Relaxed structures: YAgSe2

In YAgSe2, one Y atom in 8 was replaced by Ca or Hf. All runs used one cell of 32 atoms, in which the atoms and the lattice relaxed.

YAgSe2 (P212121), relaxed in r2SCAN (our DFT code):
{"group": "P2_12_12_1", "cell": {"a": 4.244, "b": 6.822, "c": 13.782}, "sites": [["Ag", "4a", 0.0045, 0.2051, 0.3744], ["Se", "4a", 0.2306, 0.5903, 0.7262], ["Se", "4a", 0.2349, 0.9909, 0.526], ["Y", "4a", 0.2303, 0.7058, 0.3725]]}

YAgSe2 (P212121), relaxed in PBEsol (our DFT code):
{"group": "P2_12_12_1", "cell": {"a": 4.222, "b": 6.614, "c": 13.582}, "sites": [["Ag", "4a", 0.0034, 0.2069, 0.3681], ["Se", "4a", 0.2106, 0.5895, 0.7258], ["Se", "4a", 0.2182, 0.0014, 0.5253], ["Y", "4a", 0.208, 0.7037, 0.3746]]}

YAgSe2 (P212121), relaxed in SOGGA (VASP):
{"group": "P2_12_12_1", "cell": {"a": 4.191, "b": 6.575, "c": 13.535}, "sites": [["Ag", "4a", 0.0023, 0.208, 0.3664], ["Se", "4a", 0.2036, 0.5878, 0.726], ["Se", "4a", 0.2125, 0.0044, 0.525], ["Y", "4a", 0.2008, 0.7042, 0.3751]]}

Ca substituting for Y in YAgSe2 (P212121), 1 in 8, relaxed in r2SCAN (our DFT code):
32
Lattice="-4.23 6.7974 0.0035 -4.2437 -6.8063 0.0016 4.2289 0.0063 13.8625" pbc="T T T"
Se -7.358 0.033 0.315
Se -3.14 0.044 0.347
Ag -4.246 -2.013 1.766
Y -5.255 1.378 1.778
Y -0.986 1.369 1.759
Ag -4.189 4.772 1.75
Se -3.148 -4.055 3.11
Se -3.114 2.742 3.151
Se -5.4 -0.624 3.769
Se -1.066 -0.628 3.761
Ca -3.215 -2.01 5.177
Ag -4.288 1.348 5.197
Ag -0.046 1.407 5.183
Y -3.225 4.776 5.189
Se -1.052 -3.362 6.62
Se -1.14 3.422 6.626
Se -3.25 -0.021 7.333
Se 1.001 -0.039 7.28
Ag -2.092 -4.777 8.656
Y -1.144 -1.386 8.656
Ag -2.211 2.05 8.68
Y -1.113 5.397 8.667
Se -3.241 -2.779 10.081
Se 0.99 -2.727 10.113
Se -1.011 -6.17 10.724
Se -1.006 0.648 10.706
Ag -2.097 -1.383 12.096
Ag 2.144 -1.369 12.15
Y -3.116 2.014 12.104
Y 1.12 2.005 12.105
Se -1.019 -3.452 13.512
Se -1.004 3.347 13.52

Ca substituting for Y in YAgSe2 (P212121), 1 in 8, relaxed in PBEsol (our DFT code):
32
Lattice="-4.2085 6.5902 0.0057 -4.2238 -6.5998 0.0001 4.2069 0.0104 13.67" pbc="T T T"
Se -7.245 -0.031 0.308
Se -3.064 -0.019 0.34
Y -5.135 1.341 1.732
Y -0.888 1.312 1.7
Ag -4.239 -1.942 1.811
Ag -4.159 4.633 1.794
Se -3.06 -3.932 3.07
Se -3.003 2.659 3.107
Se -5.451 -0.598 3.727
Se -1.157 -0.624 3.706
Ag -4.254 1.332 5.046
Ag -0.05 1.356 5.041
Ca -3.284 -1.96 5.141
Y -3.297 4.625 5.141
Se -1.111 -3.317 6.538
Se -1.202 3.261 6.535
Se -3.313 0.047 7.223
Se 0.926 0.031 7.173
Y -1.234 -1.324 8.516
Y -1.205 5.246 8.528
Ag -2.098 -4.639 8.62
Ag -2.169 1.974 8.638
Se -3.313 -2.692 9.935
Se 0.891 -2.648 9.96
Se -0.923 -5.983 10.581
Se -0.913 0.63 10.562
Ag -2.091 -1.348 11.85
Ag 2.111 -1.334 11.897
Y -3.007 1.965 11.961
Y 1.207 1.958 11.965
Se -0.944 -3.281 13.328
Se -0.932 3.316 13.336

Ca substituting for Y in YAgSe2 (P212121), 1 in 8, relaxed in SOGGA (VASP):
32
Lattice="-4.1774 6.5498 0.0057 -4.1932 -6.5598 0.0012 4.1743 0.0095 13.6258" pbc="T T T"
Se -7.163 -0.05 0.302
Se -3.023 -0.04 0.332
Y -5.065 1.34 1.72
Y -0.852 1.3 1.683
Ag -4.204 -1.925 1.828
Ag -4.108 4.611 1.809
Se -3.014 -3.905 3.068
Se -2.945 2.649 3.104
Se -5.441 -0.583 3.71
Se -1.183 -0.621 3.682
Ag -4.226 1.334 5.009
Ag -0.067 1.347 5.003
Ca -3.292 -1.949 5.137
Y -3.303 4.601 5.131
Se -1.125 -3.316 6.525
Se -1.22 3.221 6.519
Se 0.894 0.051 7.144
Se -3.319 0.066 7.197
Y -1.256 -1.315 8.483
Y -1.23 5.212 8.497
Ag -2.091 -4.617 8.617
Ag -2.161 1.955 8.635
Se -3.319 -2.683 9.909
Se 0.85 -2.641 9.934
Se -0.887 -5.955 10.544
Se -0.878 0.619 10.523
Ag -2.067 -1.348 11.789
Ag 2.1 -1.333 11.835
Y 1.227 1.945 11.933
Y -2.955 1.951 11.93
Se -0.915 -3.243 13.292
Se -0.902 3.317 13.299

Ca substituting for Y in YAgSe2 (P212121), 1 in 8, relaxed in HSE06 (our DFT code):
32
Lattice="-4.2374 6.8275 0.0039 -4.2544 -6.8385 0.0007 4.2387 0.0087 13.836" pbc="T T T"
Se -7.38 0.051 0.322
Se -3.15 0.066 0.355
Ag -4.283 -2.014 1.746
Ag -4.229 4.797 1.731
Y -5.275 1.388 1.777
Y -0.994 1.383 1.759
Se -3.164 -4.065 3.087
Se -3.132 2.763 3.136
Se -5.407 -0.614 3.767
Se -1.051 -0.617 3.76
Ca -3.212 -2.01 5.159
Ag -4.273 1.361 5.204
Ag -0.01 1.423 5.187
Y -3.22 4.806 5.174
Se -1.044 -3.355 6.602
Se -1.139 3.458 6.605
Se 1.01 -0.057 7.278
Se -3.253 -0.038 7.336
Ag -2.068 -4.809 8.627
Y -1.141 -1.396 8.646
Ag -2.186 2.051 8.651
Y -1.108 5.413 8.657
Se -3.238 -2.802 10.053
Se 0.998 -2.748 10.086
Se -1.022 -6.209 10.712
Se -1.014 0.641 10.696
Ag -2.13 -1.396 12.087
Ag 2.117 -1.384 12.141
Y -3.13 2.015 12.075
Y 1.117 2.009 12.076
Se -1.027 -3.489 13.475
Se -1.011 3.342 13.482

Hf substituting for Y in YAgSe2 (P212121), 1 in 8, relaxed in r2SCAN (our DFT code):
32
Lattice="-4.1811 6.8362 -0.0222 -4.18 -6.835 0.0139 4.1934 -0.0377 13.7054" pbc="T T T"
Se -7.244 0.065 0.401
Se -3.056 0.062 0.359
Ag -4.187 -2.008 1.725
Ag -4.297 4.878 1.735
Y -5.13 1.426 1.767
Y -0.964 1.436 1.781
Se -3.05 2.877 3.074
Se -3.031 -3.954 3.218
Se -5.211 -0.628 3.814
Se -1.294 -0.614 3.798
Hf -3.235 -1.987 5.147
Ag 0.082 1.327 5.096
Ag -4.085 1.478 5.12
Y -3.248 4.869 5.075
Se -1.244 -3.351 6.43
Se -1.05 3.503 6.395
Se -3.178 -0.134 7.109
Se 0.956 -0.068 7.218
Ag -1.843 1.953 8.508
Y -1.127 5.391 8.546
Ag -2.028 -4.847 8.583
Y -1.124 -1.491 8.604
Se 0.985 -2.932 9.889
Se -3.248 -2.865 9.958
Se -0.94 -6.284 10.604
Se -0.946 0.524 10.611
Ag 2.03 -1.473 11.933
Ag -2.148 -1.47 12.005
Y -3.037 1.951 11.958
Y 1.143 1.963 11.962
Se -0.955 -3.51 13.375
Se -0.976 3.331 13.356

Hf substituting for Y in YAgSe2 (P212121), 1 in 8, relaxed in PBEsol (our DFT code):
32
Lattice="-4.1551 6.629 -0.0198 -4.1396 -6.619 0.0081 4.166 -0.0332 13.5372" pbc="T T T"
Se -2.956 -0.012 0.342
Se -7.109 -0.001 0.379
Y -4.991 1.378 1.707
Y -0.862 1.381 1.724
Ag -4.156 -1.926 1.797
Ag -4.257 4.752 1.807
Se -2.933 2.814 3.027
Se -2.904 -3.81 3.157
Se -5.257 -0.589 3.778
Se -1.356 -0.559 3.757
Ag 0.061 1.333 4.951
Ag -4.068 1.454 4.966
Y -3.332 4.715 5.042
Hf -3.299 -1.945 5.105
Se -1.129 3.334 6.329
Se -1.302 -3.322 6.363
Se -3.21 -0.058 7.006
Se 0.875 0.008 7.113
Y -1.214 5.25 8.414
Y -1.206 -1.433 8.471
Ag -1.877 1.882 8.501
Ag -2.023 -4.716 8.565
Se 0.901 -2.85 9.763
Se -3.309 -2.789 9.824
Se -0.829 -6.096 10.47
Se -0.837 0.494 10.488
Ag 2.036 -1.438 11.705
Ag -2.114 -1.437 11.761
Y -2.905 1.908 11.838
Y 1.239 1.919 11.847
Se -0.853 -3.322 13.212
Se -0.883 3.308 13.2

Hf substituting for Y in YAgSe2 (P212121), 1 in 8, relaxed in SOGGA (VASP):
32
Lattice="-4.1193 6.5911 -0.0198 -4.1008 -6.5793 0.0057 4.1325 -0.0316 13.4947" pbc="T T T"
Se -2.903 -0.032 0.337
Se -7.019 -0.021 0.372
Y -4.916 1.378 1.694
Y -0.824 1.381 1.711
Ag -4.118 -1.901 1.815
Ag -4.224 4.736 1.822
Se -2.876 2.82 3.017
Se -2.845 -3.766 3.146
Se -1.37 -0.532 3.744
Se -5.236 -0.567 3.767
Ag 0.056 1.347 4.915
Ag -4.027 1.458 4.928
Y -3.336 4.696 5.033
Hf -3.296 -1.93 5.093
Se -1.314 -3.322 6.344
Se -1.144 3.301 6.312
Se -3.201 -0.038 6.977
Se 0.841 0.032 7.085
Y -1.224 -1.43 8.435
Y -1.234 5.217 8.38
Ag -1.856 1.861 8.495
Ag -2.005 -4.7 8.559
Se 0.866 -2.853 9.732
Se -3.31 -2.791 9.793
Se -0.786 -6.078 10.432
Se -0.793 0.471 10.453
Ag 2.019 -1.442 11.646
Ag -2.092 -1.44 11.7
Y -2.842 1.892 11.805
Y 1.263 1.903 11.817
Se -0.812 -3.279 13.17
Se -0.845 3.312 13.16

Hf substituting for Y in YAgSe2 (P212121), 1 in 8, relaxed in HSE06 (our DFT code):
32
Lattice="-4.1941 6.8713 -0.0318 -4.1772 -6.8604 0.0253 4.1957 -0.0638 13.6909" pbc="T T T"
Se -7.271 0.1 0.4
Se -3.074 0.092 0.361
Ag -4.171 -2.008 1.722
Ag -4.287 4.905 1.715
Y -5.148 1.432 1.779
Y -0.978 1.438 1.788
Se -3.069 2.886 3.061
Se -3.045 -3.979 3.219
Se -5.216 -0.629 3.807
Se -1.29 -0.616 3.788
Ag 0.088 1.322 5.113
Ag -4.074 1.471 5.129
Y -3.26 4.888 5.058
Hf -3.231 -1.997 5.15
Se -1.239 -3.365 6.423
Se -1.061 3.525 6.374
Se -3.181 -0.155 7.11
Se 0.963 -0.107 7.219
Ag -1.839 1.973 8.492
Y -1.131 5.391 8.528
Ag -2.031 -4.871 8.566
Y -1.126 -1.519 8.588
Se 0.986 -2.955 9.889
Se -3.246 -2.885 9.959
Se -0.958 -6.325 10.601
Se -0.969 0.516 10.594
Ag 2.054 -1.505 11.942
Y -3.057 1.946 11.927
Y 1.129 1.951 11.936
Ag -2.12 -1.494 12.013
Se -0.995 3.296 13.334
Se -0.965 -3.569 13.365
